Relaxed structures: CeCoNiAs2

In CeCoNiAs2, every As atom was replaced by P, Sb or Bi. Each began in the structure of CeCoNiAs2, and the atoms and the lattice relaxed within its symmetry.

CeCoNiAs2 (P4/nmm), relaxed in PBEsol (GPAW):
{"group": "P4/nmm", "origin": 2, "cell": {"a": 4.128, "c": 9.189}, "sites": [["As", "2b", 0.25, 0.75, 0.5], ["As", "2c", 0.25, 0.25, 0.1334], ["Ce", "2c", 0.25, 0.25, 0.7508], ["Co", "2c", 0.25, 0.25, 0.3849], ["Ni", "2a", 0.25, 0.75, 0]]}

CeCoNiP2 (P4/nmm), relaxed in r2SCAN (VASP):
{"group": "P4/nmm", "origin": 2, "cell": {"a": 4.001, "c": 8.938}, "sites": [["Ce", "2c", 0.25, 0.25, 0.7477], ["Co", "2c", 0.25, 0.25, 0.3897], ["Ni", "2a", 0.25, 0.75, 0], ["P", "2b", 0.25, 0.75, 0.5], ["P", "2c", 0.25, 0.25, 0.1343]]}

CeCoNiSb2 (P4/nmm), relaxed in r2SCAN (VASP):
{"group": "P4/nmm", "origin": 2, "cell": {"a": 4.436, "c": 9.726}, "sites": [["Ce", "2c", 0.25, 0.25, 0.7587], ["Co", "2c", 0.25, 0.25, 0.3829], ["Ni", "2a", 0.25, 0.75, 0], ["Sb", "2b", 0.25, 0.75, 0.5], ["Sb", "2c", 0.25, 0.25, 0.1302]]}

CeCoNiBi2 (P4/nmm), spin-polarized, unstable to distortion according to a learned potential, relaxed in r2SCAN (VASP) (doubtful):
{"group": "P4/nmm", "origin": 2, "cell": {"a": 4.645, "c": 9.955}, "sites": [["Bi", "2b", 0.25, 0.75, 0.5], ["Bi", "2c", 0.25, 0.25, 0.1267], ["Ce", "2c", 0.25, 0.25, 0.7662], ["Co", "2c", 0.25, 0.25, 0.38], ["Ni", "2a", 0.25, 0.75, 0]]}

CeCoNiSb2 (P4/nmm), held on the lattice of CeCoNiAs2, relaxed in PBEsol (GPAW):
{"group": "P4/nmm", "origin": 2, "cell": {"a": 4.128, "c": 9.189}, "sites": [["Ce", "2c", 0.25, 0.25, 0.7564], ["Co", "2c", 0.25, 0.25, 0.3782], ["Ni", "2a", 0.25, 0.75, 0], ["Sb", "2b", 0.25, 0.75, 0.5], ["Sb", "2c", 0.25, 0.25, 0.1297]]}

CeCoNiSb2 (P4/nmm), held on the lattice of CeCoNiAs2, relaxed in r2SCAN (VASP):
{"group": "P4/nmm", "origin": 2, "cell": {"a": 4.171, "c": 9.169}, "sites": [["Ce", "2c", 0.25, 0.25, 0.7573], ["Co", "2c", 0.25, 0.25, 0.3795], ["Ni", "2a", 0.25, 0.75, 0], ["Sb", "2b", 0.25, 0.75, 0.5], ["Sb", "2c", 0.25, 0.25, 0.1296]]}
